Relaxed structures: LiRuN

In strained LiRuN, one Ru atom in 8 was replaced by Mn or Os. All runs used one cell of 24 atoms, in which the atoms and the lattice normal to the strained plane relaxed.

Mn substituting for Ru in LiRuN (P63mc), under +1.6% of biaxial strain in the (0001) plane (on the ordered crystal's own axes), 1 in 8, relaxed in PBEsol (VASP) (doubtful):
{"group": "P3m1", "cell": {"a": 6.425, "c": 8.324}, "sites": [["Li", "1b", "1/3", "2/3", 0.2423], ["Li", "1c", "2/3", "1/3", 0.7423], ["Li", "3d", 0.168, 0.336, 0.7413], ["Li", "3d", 0.3321, 0.166, 0.2495], ["Mn", "1a", 0, 0, 0.4759], ["N", "1b", "1/3", "2/3", 0.9329], ["N", "1c", "2/3", "1/3", 0.4272], ["N", "3d", 0.1558, 0.3116, 0.4364], ["N", "3d", 0.3339, 0.167, 0.9268], ["Ru", "1a", 0, 0, 0.9766], ["Ru", "3d", 0.002, 0.501, 0.4814], ["Ru", "3d", 0.5002, 0.0004, 0.9798]]}

Os substituting for Ru in LiRuN (P63mc), under +1.6% of biaxial strain in the (0001) plane (on the ordered crystal's own axes), 1 in 8, relaxed in PBEsol (VASP):
{"group": "P3m1", "cell": {"a": 6.425, "c": 8.458}, "sites": [["Li", "1b", "1/3", "2/3", 0.2462], ["Li", "1c", "2/3", "1/3", 0.7472], ["Li", "3d", 0.1641, 0.3282, 0.7449], ["Li", "3d", 0.3402, 0.1701, 0.2436], ["N", "1b", "1/3", "2/3", 0.9307], ["N", "1c", "2/3", "1/3", 0.4232], ["N", "3d", 0.1668, 0.3337, 0.4322], ["N", "3d", 0.333, 0.1665, 0.9293], ["Os", "1a", 0, 0, 0.4786], ["Ru", "1a", 0, 0, 0.9818], ["Ru", "3d", 0.0001, 0.5001, 0.9803], ["Ru", "3d", 0.5012, 0.0024, 0.4815]]}
